FeCoSi4 (R-3m)

The starting structure is that of CoSi2 (Fm-3m), with 1/2 of the Co replaced by Fe in one ordered arrangement.

How was it computed?
Structure relaxed by PBE in the program VASP. Relaxed separately: the machine-learned potential SevenNet-l3i5.

Computing times, on virtual CPUs of a shared server
Method | k-points | One run
PBE (VASP) | 10×10×10 | 2.1 min on 1 CPU
SevenNet-l3i5 | n/a | under 1 s on 1 CPU
One run is the wall time to compute the 6-atom cell from scratch, at fixed geometry with those k-points, plus any analysis of its bands, orbitals and charges, which differs between methods.

The density of states is a broadened average over interpolated bands, and can be 20% or more from the value at the Fermi level itself. The properties listed below are for a state with no moment on Co or Fe.

Where are the atoms?
The crystal is trigonal (R-3m). Its primitive cell in extended XYZ format, in Å:
6
Lattice="-3.7994 0 0 -1.8997 -3.2904 0 1.8997 1.0968 6.2008" pbc="T T T"
Si -3.799 -2.194 3.872
Si -1.9 -1.097 5.427
Si -1.9 -1.097 0.774
Si 0 0 2.329
Fe 0 0 0
Co -1.9 -1.097 3.1

What does the calculation predict?
Property | Method and value
Formation energy (eV/atom) | PBE gives −0.369, SevenNet-l3i5 gives −0.465
Volume per atom (Å³) | PBE gives 12.92, SevenNet-l3i5 gives 12.89
Bulk modulus (GPa) | SevenNet-l3i5 gives 175
Density of states at E_F (states/eV per atom) | PBE gives 0.60
Highest phonon at Γ (cm⁻¹) | SevenNet-l3i5 gives 357

It has no band gap in PBE. All-electron PBE in the program FLEUR has no result, as it failed a test of convergence.

What is known of its stability?
At 0 K, PBE in the program GPAW finds no imaginary vibration at the zone centre.